Relaxed structures: CuC2N2S2

In a sheet of CuC2N2S2, every S atom was replaced by Se or Te. Each began in the structure of CuC2N2S2, and the atoms and the in-plane lattice relaxed within its symmetry.

A sheet of CuC2N2S2, relaxed in LDA (Quantum ESPRESSO) (doubtful):
7
Lattice="1.8918 5.0674 0 -3.6503 0.1116 0 0 0 16.4234" pbc="T T F"
S -0.352 4.24 6.583
C -0.133 2.687 6.975
N 0.074 1.557 7.235
Cu 0 0 8.212
N -1.832 3.622 9.188
C -1.626 2.492 9.449
S -1.407 0.939 9.84

A sheet of CuC2N2S2, relaxed in AM05 (SIESTA):
7
Lattice="2.1323 5.2113 0 -3.96 0.0568 0 0 0 16.4234" pbc="T T F"
S -0.309 4.317 6.546
C -0.125 2.733 6.967
N 0.055 1.566 7.224
Cu 0 0 8.212
N -1.882 3.702 9.2
C -1.703 2.535 9.457
S -1.519 0.951 9.877

A sheet of CuC2N2Se2, relaxed in LDA (Quantum ESPRESSO) (doubtful):
7
Lattice="1.9263 5.1978 0 -3.7337 0.1204 0 0 0 16.3133" pbc="T T F"
Se -0.314 4.378 6.406
C -0.104 2.688 6.889
N 0.071 1.573 7.214
Cu 0 0 8.157
N -1.878 3.745 9.099
C -1.703 2.63 9.425
Se -1.494 0.94 9.907

A sheet of CuC2N2Se2, relaxed in AM05 (SIESTA):
7
Lattice="2.1703 5.3631 0 -4.0469 0.0644 0 0 0 16.3133" pbc="T T F"
Se -0.227 4.458 6.359
C -0.08 2.733 6.877
N 0.046 1.582 7.209
Cu 0 0 8.157
N -1.923 3.845 9.104
C -1.796 2.695 9.436
Se -1.65 0.97 9.954

A sheet of CuC2N2Te2, unstable to distortion according to a learned potential, relaxed in LDA (Quantum ESPRESSO) (doubtful):
7
Lattice="1.7726 5.5939 0 -3.3386 0.0613 0 0 0 16.4415" pbc="T T F"
Te 0.082 4.441 5.961
C 0.048 2.596 6.758
N 0.029 1.556 7.295
Cu 0 0 8.221
N -1.595 4.099 9.147
C -1.614 3.059 9.684
Te -1.648 1.215 10.48

A sheet of CuC2N2Te2, unstable to distortion according to a learned potential, relaxed in AM05 (SIESTA):
7
Lattice="1.8379 5.7644 0 -3.4654 0.0648 0 0 0 16.4415" pbc="T T F"
Te 0.081 4.45 5.855
C 0.047 2.61 6.701
N 0.028 1.549 7.265
Cu 0 0 8.221
N -1.655 4.28 9.177
C -1.675 3.219 9.74
Te -1.708 1.379 10.587

A sheet of CuC2N2Se2, held on the lattice of CuC2N2S2, relaxed in LDA (Quantum ESPRESSO) (doubtful):
7
Lattice="1.8941 5.0697 0 -3.6543 0.1115 0 0 0 16.4234" pbc="T T F"
Se -0.278 4.338 6.386
C -0.089 2.659 6.897
N 0.064 1.561 7.278
Cu 0 0 8.212
N -1.824 3.62 9.146
C -1.671 2.522 9.526
Se -1.482 0.843 10.038

A sheet of CuC2N2Se2, held on the lattice of CuC2N2S2, relaxed in AM05 (SIESTA):
7
Lattice="2.1297 5.2044 0 -3.966 0.061 0 0 0 16.4234" pbc="T T F"
Se -0.192 4.417 6.331
C -0.064 2.706 6.885
N 0.034 1.576 7.28
Cu 0 0 8.212
N -1.87 3.69 9.143
C -1.773 2.56 9.539
Se -1.645 0.849 10.092
